YNiAl2 (Cmmm)

The starting structure is a calculated one from the Open Quantum Materials Database.

We optimised the atoms and lattice with plane-wave r2SCAN in our DFT code, keeping the symmetry. We then ran the hybrid HSE06 (our DFT code) on the result. For comparison we relaxed it with PBEsol (our DFT code) and the machine-learned potential MACE-MPA-0.

Computing times, on virtual CPUs of a shared AMD EPYC server
Method | k-points | One run
r2SCAN (our DFT code) | 9×9×9 | 83 s on 1 CPU
r2SCAN (VASP) | 9×9×9 | not given
PBEsol (our DFT code) | 9×9×9 | 48 s on 1 CPU
TASK (VASP) | 9×9×9 | not given
r2SCAN (our DFT code, second run) | 9×9×9 | 52 s on 1 CPU
HSE06 (our DFT code) | 9×9×9 | 40 s on 12 CPUs
MACE-MPA-0 | n/a | under 1 s on 1 CPU
One run is the wall time to compute the 8-atom cell from scratch, at fixed geometry with those k-points, plus any analysis of its bands, orbitals and charges, which differs between methods.

The properties listed below are for a state with no moment on Ni. HSE06 tends to make a metal's bands too wide and its moments too large, so a GGA is often nearer to measurement. The density of states is a broadened average over interpolated bands, and can be 20% or more from the value at the Fermi level itself.

Orthorhombic, Cmmm (No. 65), with a = 4.177 Å, b = 17.620 Å, c = 3.995 Å
Al 2a (0, 0, 0), 2c (0, 1/2, 1/2), 4j (0, 0.2079, 1/2)
Ni 4j (0, 0.0740, 1/2)
Y 4i (0, 0.3588, 0)

Property | r2SCAN | HSE06 | PBEsol | MACE-MPA-0
Formation energy (eV/atom) | −0.619 | n/a | −0.586 | −0.586
Volume per atom (Å³) | 18.38 | n/a | 18.04 | 18.65
Bulk modulus (GPa) | n/a | n/a | 97 | 85
Density of states at E_F (states/eV per atom) | 0.57 | 0.47 | 0.62 | n/a
Shear modulus (GPa) | n/a | n/a | 49 | 44
Debye temperature from elasticity (K) | n/a | n/a | 410 | 390
Highest phonon at Γ (cm⁻¹) | n/a | n/a | 413 | 379

It has no band gap in r2SCAN. It has none in HSE06 either.

At 0 K, PBEsol finds no imaginary vibration at the zone centre.